Relaxed structures: BaSrHfZrO6

In BaSrHfZrO6, every Zr atom was replaced by Ti, Sn or Pb. Each began in the structure of BaSrHfZrO6, and the atoms and the lattice relaxed within its symmetry.

BaSrHfTiO6 (P42/mmc), unstable to distortion according to a learned potential, relaxed in PBEsol:
{"group": "P4_2/mmc", "cell": {"a": 5.689, "c": 8.111}, "sites": [["Ba", "2c", 0, 0.5, 0], ["Hf", "2f", 0.5, 0.5, 0.25], ["O", "2a", 0, 0, 0], ["O", "2b", 0.5, 0.5, 0], ["O", "8n", 0.2428, 0.2428, 0.25], ["Sr", "2d", 0, 0.5, 0.5], ["Ti", "2e", 0, 0, 0.25]]}

BaSrHfTiO6 (P42/mmc), held on the lattice of BaSrHfZrO6, relaxed in PBEsol:
{"group": "P4_2/mmc", "cell": {"a": 5.861, "c": 8.288}, "sites": [["Ba", "2c", 0, 0.5, 0], ["Hf", "2f", 0.5, 0.5, 0.25], ["O", "2a", 0, 0, 0], ["O", "2b", 0.5, 0.5, 0], ["O", "8n", 0.2433, 0.2433, 0.25], ["Sr", "2d", 0, 0.5, 0.5], ["Ti", "2e", 0, 0, 0.25]]}
